Orthorhombic Na2CdGeSe2Te2 from first principles

This crystal was built from Ag2CdGeSe2Te2 (Fmm2) by replacing Ag by Na.

How was it computed?
r2SCAN: meta-GGA DFT (VASP), gave the structure
HSE06: hybrid DFT (VASP), at the r2SCAN geometry
PBEsol: plane-wave DFT (Quantum ESPRESSO), relaxed for itself

Computing times, on virtual CPUs of a shared Intel Xeon server
Method | k-points | One run
r2SCAN (VASP) | 7×7×7 | not given
r2SCAN (GPAW) | 7×7×7 | 8.3 min on 8 CPUs
PBEsol (Quantum ESPRESSO) | 7×7×7 | not given
OFR2 (VASP) | 7×7×7 | not given
PBE0 (VASP) | 4×4×4 | not given
HSE06 (VASP) | 6×6×6 | not given
One run is the wall time to compute the 8-atom cell from scratch, at fixed geometry with those k-points, plus any analysis of its bands, orbitals and charges, which differs between methods. HSE06 (VASP) takes its exact exchange from every second k-point along each axis.

Spin-orbit coupling is left out of the properties listed below, though the crystal holds Te.

What does the calculation predict?
Property | r2SCAN | HSE06 | PBEsol
Band gap (eV) | 0.44 | 0.94 | 0.00
Formation energy (eV/atom) | −0.668 | n/a | −0.482
Volume per atom (Å³) | 32.47 | n/a | 31.93
Harmonic-mean electron mass (m_e) | 0.195 | n/a | n/a

In r2SCAN the gap is indirect; the valence edge is mainly Te p. PBE0 typically makes a semiconductor's gap 0.5 eV too wide. The hybrid PBE0 in the program VASP disagrees on the band gap, giving 1.56 eV.

What is known of its stability?
At 0 K, the machine-learned potential SevenNet-0 finds it unstable, with imaginary vibration at the zone centre (down to 28i cm⁻¹).

Where are the atoms?
The crystal is orthorhombic (Fmm2). Its primitive cell in extended XYZ format, in Å:
8
Lattice="0 4.4121 6.9947 4.2088 0 6.9947 4.2088 4.4121 0" pbc="T T T"
Ge 4.209 4.412 3.752
Se 2.312 4.412 5.201
Se 6.106 4.412 5.201
Na 2.104 2.206 6.96
Na 6.313 6.618 13.955
Cd 4.209 4.412 10.72
Te 4.209 2.036 9.164
Te 4.209 6.788 9.164

Na has 2 Se at 2.83 and 2 Te at 3.05 Å; Cd has 2 Se at 2.74 and 2 Te at 2.84 Å; Ge has 2 Se at 2.39 and 2 Te at 2.58 Å.